Relaxed structures: ScBi

Films of ScBi were cut with (001) or (110) faces. Each has the bulk's composition, and bare surfaces. The in-plane lattice was held at the bulk's, and all atoms relaxed.

The (001) surface of ScBi (Fm-3m), 14.9 Å film, relaxed in PBEsol (GPAW):
10
Lattice="4.1972 0 0 0 4.1972 0 0 0 24.8821" pbc="T T F"
Bi 2.099 2.099 6.347
Sc 0 0 6.642
Sc 2.099 2.099 9.432
Bi 0 0 9.507
Sc 0 0 12.441
Bi 2.099 2.099 12.441
Bi 0 0 15.375
Sc 2.099 2.099 15.45
Sc 0 0 18.24
Bi 2.099 2.099 18.535

The (110) surface of ScBi (Fm-3m), 14.7 Å film, relaxed in PBEsol (GPAW):
14
Lattice="4.1972 0 0 0 5.9357 0 0 0 25.6028" pbc="T T F"
Bi 2.099 2.968 6.249
Sc 2.099 0 6.736
Sc 0 2.968 8.504
Bi 0 0 8.667
Bi 2.099 2.968 10.662
Sc 2.099 0 10.757
Bi 0 0 12.801
Sc 0 2.968 12.801
Sc 2.099 0 14.846
Bi 2.099 2.968 14.94
Bi 0 0 16.936
Sc 0 2.968 17.099
Sc 2.099 0 18.867
Bi 2.099 2.968 19.354
